Hexagonal K3MnCo2F9 from first principles

The starting structure is that of RbCoF3 (P63/mmc), with the Co on one of its sites replaced by Mn, and Rb replaced by K.

Method
VASP relaxed the atoms and the lattice in PBE+U, with PBE PAW potentials (F, K_sv, Mn_pv, Co), a 520 eV cutoff, Gaussian smearing of 0.05 eV, U = 3.9 eV on Mn d, U = 3.32 eV on Co d and 5×5×2 k-points along the computed cell's own vectors. r2SCAN was run once at that geometry, with no U, from the same starting spins. The spins are collinear and spin–orbit coupling is left out, so no moment has an orbital part. An atom's moment is the part within a sphere round it, so the atoms' moments needn't add up to the cell's. In a test, such moments on V to Ni lay typically 0.2 to 0.4 μB from measured ordered moments. In a test, a search of spin orders like the one below ended with antiparallel spins for three in four known antiferromagnets, and with parallel ones for seven in eight ferromagnets.

Computing times, on virtual CPUs of a shared server
Method | k-points | Work | Runs | Total CPU time
PBE+U (VASP) | 5×5×2 | 1 cell of 30 atoms, relaxed | 4 | 5.3 h
r2SCAN (VASP) | 5×5×2 | 1 cell of 30 atoms, fixed geometry | 1 | 3.1 h
A total includes any relaxation, mostly from another method's geometry, and further runs for band edges, spin states, other properties or references, whose cells and meshes can differ.

The PBE+U formation energy is against the pure elements, each relaxed by the same method but with no U on Mn or Co. It includes the fitted corrections of Wang et al. (2021) that the Materials Project uses: −0.462 eV for each F, −1.668 eV for each Mn and −1.638 eV for each Co. In a test on known compounds, such values lay typically 0.05 eV per atom from measured enthalpies, and over 0.18 in one case of ten. It doesn't show whether the crystal is stable against other compounds.

Structure
The crystal is hexagonal, P63/mmc (No. 194), with a = 5.962 Å, c = 14.816 Å. These and the sites are of the conventional cell, and the computed one has 30 atoms.

Element | Site | Position | Spin moment in PBE+U (μB) | Spin moment in r2SCAN (μB)
F | 6h | 0.5143, 0.0287, 1/4 | 0.06 | 0.07
F | 12k | 0.3330, 0.1665, 0.0847 | 0.05 | 0.06
K | 2b | 0, 0, 1/4 | 0.00 | 0.00
K | 4f | 1/3, 2/3, 0.1058 | 0.00 | 0.00
Mn | 2a | 0, 0, 0 | 4.69 | 4.63
Co | 4f | 2/3, 1/3, 0.1554 | 2.79 | 2.75

Results
Net spin moment of the 30-atom cell: PBE+U gives 22.00 μB, r2SCAN gives 22.00 μB
Formation energy: PBE+U gives −2.777 eV/atom
Volume: PBE+U gives 15.20 Å³ per atom

In PBE+U the state given has parallel spins, and a gap at the computed k-points. Its spins started with sizes of 5 μB on Mn and 4 μB on Co. The crystal was first relaxed from a start with parallel spins, and two other patterns of signs were then tried at that geometry. The first state is the one given. The nearest other had antiparallel spins that don't cancel, with a net moment of 12.00 μB for this cell, and lay 270 meV per atom of Co or Mn above it. An order that wasn't tried may lie lower. The relaxation kept the symmetry of the atoms and their starting spins. Any distortions of under 0.02 Å were then averaged out.